Relaxed structures: Rh3CoAl4

One point defect at a time was put into Rh3CoAl4: Al vacancy (8-fold site); Rh-on-Al antisite (8-fold site); O interstitial. The perfect cell has 32 atoms. Its lattice was held, and the atoms relaxed.

A neutral Al vacancy (8-fold site) in Rh3CoAl4 (P4/mmm), 32-atom cell, spin-polarized, relaxed in r2SCAN:
{"group": "I4mm", "cell": {"a": 5.908, "c": 23.426}, "sites": [["Al", "2a", 0, 0, 0.0603], ["Al", "2a", 0, 0, 0.1925], ["Al", "2a", 0, 0, 0.3099], ["Al", "2a", 0, 0, 0.5617], ["Al", "2a", 0, 0, 0.6924], ["Al", "2a", 0, 0, 0.8114], ["Al", "2a", 0, 0, 0.9359], ["Al", "4b", 0, 0.5, 0.0624], ["Al", "4b", 0, 0.5, 0.1923], ["Al", "4b", 0, 0.5, 0.3093], ["Al", "4b", 0, 0.5, 0.436], ["Co", "8c", 0.2496, 0.2496, 0.7503], ["Rh", "8c", 0.2481, 0.2481, 0.3728], ["Rh", "8c", 0.2484, 0.2484, 0.4994], ["Rh", "8c", 0.2497, 0.2497, 0.1275]]}

A neutral Al vacancy (8-fold site) in Rh3CoAl4 (P4/mmm), 32-atom cell, spin-polarized, relaxed in PBEsol:
{"group": "I4mm", "cell": {"a": 5.888, "c": 23.417}, "sites": [["Al", "2a", 0, 0, 0.0601], ["Al", "2a", 0, 0, 0.192], ["Al", "2a", 0, 0, 0.3105], ["Al", "2a", 0, 0, 0.5614], ["Al", "2a", 0, 0, 0.6919], ["Al", "2a", 0, 0, 0.8119], ["Al", "2a", 0, 0, 0.9361], ["Al", "4b", 0, 0.5, 0.0622], ["Al", "4b", 0, 0.5, 0.1919], ["Al", "4b", 0, 0.5, 0.3098], ["Al", "4b", 0, 0.5, 0.4362], ["Co", "8c", 0.2496, 0.2496, 0.7503], ["Rh", "8c", 0.2479, 0.2479, 0.373], ["Rh", "8c", 0.2482, 0.2482, 0.4993], ["Rh", "8c", 0.2497, 0.2497, 0.1274]]}

A neutral Rh-on-Al antisite (8-fold site) in Rh3CoAl4 (P4/mmm), 32-atom cell, spin-polarized, relaxed in r2SCAN:
{"group": "I4mm", "cell": {"a": 5.908, "c": 23.426}, "sites": [["Al", "2a", 0, 0, 0.0655], ["Al", "2a", 0, 0, 0.1925], ["Al", "2a", 0, 0, 0.3088], ["Al", "2a", 0, 0, 0.5625], ["Al", "2a", 0, 0, 0.6922], ["Al", "2a", 0, 0, 0.8064], ["Al", "2a", 0, 0, 0.9358], ["Al", "4b", 0, 0.5, 0.0645], ["Al", "4b", 0, 0.5, 0.1923], ["Al", "4b", 0, 0.5, 0.3073], ["Al", "4b", 0, 0.5, 0.4359], ["Co", "8c", 0.2497, 0.2497, 0.2496], ["Rh", "2a", 0, 0, 0.4357], ["Rh", "8c", 0.2461, 0.2461, 0.0016], ["Rh", "8c", 0.2464, 0.2464, 0.8706], ["Rh", "8c", 0.2495, 0.2495, 0.6283]]}

A neutral Rh-on-Al antisite (8-fold site) in Rh3CoAl4 (P4/mmm), 32-atom cell, spin-polarized, relaxed in PBEsol:
{"group": "I4mm", "cell": {"a": 5.888, "c": 23.417}, "sites": [["Al", "2a", 0, 0, 0.0654], ["Al", "2a", 0, 0, 0.1923], ["Al", "2a", 0, 0, 0.3093], ["Al", "2a", 0, 0, 0.5623], ["Al", "2a", 0, 0, 0.692], ["Al", "2a", 0, 0, 0.8066], ["Al", "2a", 0, 0, 0.936], ["Al", "4b", 0, 0.5, 0.0644], ["Al", "4b", 0, 0.5, 0.1921], ["Al", "4b", 0, 0.5, 0.3075], ["Al", "4b", 0, 0.5, 0.4361], ["Co", "8c", 0.2497, 0.2497, 0.2495], ["Rh", "2a", 0, 0, 0.4358], ["Rh", "8c", 0.2466, 0.2466, 0.0016], ["Rh", "8c", 0.2466, 0.2466, 0.8707], ["Rh", "8c", 0.2496, 0.2496, 0.6282]]}

A neutral O interstitial in Rh3CoAl4 (P4/mmm), 32-atom cell, spin-polarized, relaxed in r2SCAN:
33
Lattice="0 5.9079 0 -5.9079 0 0 2.954 2.954 11.7131" pbc="T T T"
Co -2.954 5.864 0.057
Al -4.431 1.446 1.303
Al -1.477 1.446 1.303
Al -4.435 4.396 1.311
Al -1.473 4.396 1.311
Rh 0 2.912 2.71
Rh -2.954 2.926 2.804
Rh -2.954 5.88 2.812
Rh 0 5.873 2.784
Al -4.413 1.432 4.243
Al -1.495 1.432 4.243
Al -4.409 4.43 4.261
Al -1.499 4.43 4.261
Rh 0 2.905 5.428
Rh -2.954 2.922 5.8
Rh -2.954 5.894 5.796
Rh 0 5.938 5.754
O 0 3.605 7.312
Al -1.559 4.469 7.316
Al 1.559 4.469 7.316
Al -1.465 7.366 7.314
Al 1.465 7.366 7.314
Rh -2.954 2.923 8.815
Rh -2.954 5.897 8.815
Rh 0 5.943 8.863
Rh 0 2.905 9.196
Al -1.508 4.438 10.362
Al 1.508 4.438 10.362
Al -1.502 7.337 10.379
Al 1.502 7.337 10.379
Co -2.954 5.883 11.668
Co 0 5.874 11.701
Co -2.954 8.836 11.683

A neutral O interstitial in Rh3CoAl4 (P4/mmm), 32-atom cell, spin-polarized, relaxed in PBEsol:
33
Lattice="0 5.8877 0 -5.8877 0 0 2.9439 2.9439 11.7086" pbc="T T T"
Co -2.944 5.851 0.062
Al -4.413 1.444 1.308
Al -1.474 1.444 1.308
Al -4.418 4.388 1.316
Al -1.47 4.388 1.316
Rh 0 2.909 2.706
Rh -2.944 2.921 2.802
Rh -2.944 5.862 2.812
Rh 0 5.858 2.786
Al -4.391 1.425 4.243
Al -1.497 1.425 4.243
Al -4.392 4.421 4.265
Al -1.496 4.421 4.265
Rh 0 2.892 5.409
Rh -2.944 2.916 5.798
Rh -2.944 5.878 5.798
Rh 0 5.915 5.766
O 0 3.488 7.313
Al -1.53 4.453 7.308
Al 1.53 4.453 7.308
Al -1.455 7.36 7.308
Al 1.455 7.36 7.308
Rh -2.944 2.918 8.812
Rh -2.944 5.879 8.801
Rh 0 5.92 8.845
Rh 0 2.889 9.218
Al -1.505 4.431 10.348
Al 1.505 4.431 10.348
Al -1.508 7.306 10.371
Al 1.508 7.306 10.371
Co -2.944 5.863 11.669
Co 0 5.858 11.692
Co -2.944 8.811 11.677
